Relaxed structures: SbRuO3

In SbRuO3, every Ru atom was replaced by Ti or Fe. Each began in the structure of SbRuO3, and the atoms and the lattice relaxed within its symmetry.

SbRuO3 (P4mm), unstable to distortion according to a learned potential, relaxed in PBEsol (GPAW):
{"group": "P4mm", "cell": {"a": 4.033, "c": 3.799}, "sites": [["O", "1a", 0, 0, 0.9087], ["O", "2c", 0, 0.5, 0.3327], ["Ru", "1a", 0, 0, 0.4122], ["Sb", "1b", 0.5, 0.5, 0.0557]]}

SbRuO3 (P4mm), unstable to distortion according to a learned potential, relaxed in rSCAN (VASP):
{"group": "P4mm", "cell": {"a": 4.057, "c": 3.84}, "sites": [["O", "1a", 0, 0, 0.905], ["O", "2c", 0, 0.5, 0.3306], ["Ru", "1a", 0, 0, 0.4088], ["Sb", "1b", 0.5, 0.5, 0.067]]}

SbTiO3 (P4mm), spin-polarized, unstable to distortion according to a learned potential, relaxed in PBEsol (GPAW):
{"group": "P4mm", "cell": {"a": 3.789, "c": 4.46}, "sites": [["O", "1a", 0, 0, 0.873], ["O", "2c", 0, 0.5, 0.3204], ["Sb", "1b", 0.5, 0.5, 0.0503], ["Ti", "1a", 0, 0, 0.478]]}

SbTiO3 (P4mm), spin-polarized, unstable to distortion according to a learned potential, relaxed in rSCAN (VASP):
{"group": "P4mm", "cell": {"a": 3.758, "c": 4.657}, "sites": [["O", "1a", 0, 0, 0.8645], ["O", "2c", 0, 0.5, 0.3143], ["Sb", "1b", 0.5, 0.5, 0.0639], ["Ti", "1a", 0, 0, 0.4848]]}

SbFeO3 (P4mm), spin-polarized, not the ground state, unstable to distortion according to a learned potential, relaxed in PBEsol (GPAW) (doubtful):
{"group": "P4mm", "cell": {"a": 3.634, "c": 4.861}, "sites": [["Fe", "1a", 0, 0, 0.4924], ["O", "1a", 0, 0, 0.8623], ["O", "2c", 0, 0.5, 0.3126], ["Sb", "1b", 0.5, 0.5, 0.0622]]}

SbFeO3 (P4mm), spin-polarized, not the ground state, unstable to distortion according to a learned potential, relaxed in rSCAN (VASP):
{"group": "P4mm", "cell": {"a": 3.646, "c": 4.824}, "sites": [["Fe", "1a", 0, 0, 0.4901], ["O", "1a", 0, 0, 0.8595], ["O", "2c", 0, 0.5, 0.3137], ["Sb", "1b", 0.5, 0.5, 0.0651]]}
